Crystal record: Ti2ZrTaSi4 (Pm)

This crystal was modelled from Ti2ZrMoSi4 (Pm; itself made from TiSi by substitution) by replacing Mo by Ta.

PBE: plane-wave DFT (VASP), gave the structure
PET-OMat-S: machine-learned potential, relaxed for itself

Computing times, on virtual CPUs of a shared server
Method | k-points | One run
PBE (VASP) | 8×11×6 | 3 min on 2 CPUs
r2SCAN+rVV10 (VASP) | 8×11×6 | 4.4 min on 4 CPUs
PET-OMat-S | n/a | under 1 s on 1 CPU
One run is the wall time to compute the 8-atom cell from scratch, at fixed geometry with those k-points, plus any analysis of its bands, orbitals and charges, which differs between methods.

The density of states is a broadened average over interpolated bands, and can be 20% or more from the value at the Fermi level itself.

{"space_group": "Pm (No. 6)", "abc_angstrom": [5.1, 3.713, 6.624], "angles": [90, 90.72, 90], "sites": [["Si", "1b", 0.8593, 0.5, 0.4651], ["Si", "1a", 0.1403, 0, 0.5575], ["Si", "1a", 0.3571, 0, 0.0306], ["Si", "1b", 0.6433, 0.5, 0.9465], ["Ti", "1a", 0.6288, 0, 0.6757], ["Ti", "1b", 0.1254, 0.5, 0.8272], ["Zr", "1b", 0.3715, 0.5, 0.3232], ["Ta", "1a", 0.8742, 0, 0.1744]]}

Method | Formation energy (eV/atom) | Volume per atom (Å³) | Bulk modulus (GPa) | Density of states at E_F (states/eV per atom)
PBE | −0.720 | 15.68 | n/a | 0.46
PET-OMat-S | −0.726 | 15.68 | 155 | n/a

It has no band gap in PBE.

At 0 K, PET-OMat-S finds no imaginary vibration in a supercell of 64 atoms.